Ga4PAs2Sb (P-4m2)

The starting structure is that of GaAs (F-43m), with 1/4 of the As replaced by Sb and 1/4 of the As replaced by P in one ordered arrangement.

Method
r2SCAN: meta-GGA DFT (VASP), gave the structure
HSE06: hybrid DFT (VASP), at the r2SCAN geometry

Computing times, on virtual CPUs of a shared Intel Xeon server
Method | k-points | One run
r2SCAN (VASP) | 6×6×2 | 3.5 min on 1 CPU
r2SCAN-L (VASP) | 6×6×2 | 2.6 min on 1 CPU
r2SCAN+D3(BJ) (VASP) | 6×6×2 | 2.7 min on 2 CPUs
r2SCAN0 (VASP) | 4×4×1 | 3 min on 4 CPUs
HSE06 (VASP) | 4×4×1 | 3.4 min on 4 CPUs
One run is the wall time to compute the 8-atom cell from scratch, at fixed geometry with those k-points, plus any analysis of its bands, orbitals and charges, which differs between methods.

Spin-orbit coupling is left out of the properties listed below, though the crystal holds Sb. The formation energy's elemental references include orthorhombic P. The thermal expansion is from quasi-harmonic theory to first order, for the perfect crystal. Against 74 measured crystals, r2SCAN's mean coefficient was typically 10% off, and one time in ten 30% or more. PBEsol's was no worse, at 9% and 21%. The phonons were computed in supercells, with k-meshes of their own. The learned potential's expansion is only a rough guide: typically 10% off PBEsol's, and at times a third or more.

Structure
The crystal is tetragonal (P-4m2). Its primitive cell in extended XYZ format, in Å:
8
Lattice="4.0553 0 0 0 4.0553 0 0 0 11.4366" pbc="T T T"
P 2.028 2.028 0
Ga 2.028 0 7.333
Ga 0 2.028 10.134
Ga 2.028 0 1.303
Ga 0 2.028 4.103
As 0 0 2.704
As 0 0 8.733
Sb 2.028 2.028 5.718

Properties
Band gap (eV): r2SCAN gives 0.74, HSE06 gives 1.18
Formation energy (eV/atom): r2SCAN gives −0.376
Volume per atom (Å³): r2SCAN gives 23.51
Mean linear thermal expansion coefficient at 300 K (10⁻⁶/K): r2SCAN gives 6.28

In r2SCAN the gap is direct; the valence edge is mainly Sb p and As p; the conduction edge is mainly Ga s and As s. r2SCAN0 typically makes a semiconductor's gap 0.7 eV too wide. The hybrid r2SCAN0 in the program VASP disagrees on the band gap, giving 1.96 eV. All-electron PBEsol in the program FLEUR disagrees on the band gap, giving 0.26 eV.

Stability
At 0 K, r2SCAN finds no imaginary vibration at the zone centre.